Computed properties of Mg2TlGaI8 (Cmmm)

This crystal was derived from Mg2TlInI8 (Cmmm; itself made from CaPbI4 by substitution) by replacing In by Ga.

How was it computed?
Structure relaxed by PBEsol in the program VASP. Relaxed separately: the machine-learned potential SevenNet-0.

Computing times, on virtual CPUs of a shared server
Method | k-points | One run
PBEsol (VASP) | 4×4×3 | 3.2 min on 2 CPUs
SevenNet-0 | n/a | under 1 s on 1 CPU
One run is the wall time to compute the 12-atom cell from scratch, at fixed geometry with those k-points, plus any analysis of its bands, orbitals and charges, which differs between methods.

A machine-learned potential finds that this structure, once disturbed, distorts and gains at least 132 meV per atom. The formation energy's elemental references include the I2 molecule.

Where are the atoms?
data_Mg2TlGaI8
_symmetry_space_group_name_H-M 'Cmmm'
_symmetry_Int_Tables_number 65
_cell_length_a 9.687
_cell_length_b 10.025
_cell_length_c 9.062
_cell_angle_alpha 90
_cell_angle_beta 90
_cell_angle_gamma 90
loop_
_atom_site_label
_atom_site_fract_x
_atom_site_fract_y
_atom_site_fract_z
Mg1 0 0.5 0.2574
Ga1 0 0 0.5
I1 0.2 0 0.2794
I2 0 0.3209 0
I3 0 0.2987 0.5
Tl1 0 0 0

Mg has 6 I at 2.91 to 2.98 Å; Tl has 6 I at 3.19 to 3.22 Å; Ga has 6 I at 2.78 to 2.99 Å.

What does the calculation predict?
Property | Method and value
Formation energy (eV/atom) | PBEsol gives −0.826, SevenNet-0 gives −0.837
Volume per atom (Å³) | PBEsol gives 36.67, SevenNet-0 gives 40.72

It has no band gap in PBEsol.

What is known of its stability?
At 0 K, SevenNet-0 finds it unstable, with imaginary vibration at the zone centre (down to 77i cm⁻¹).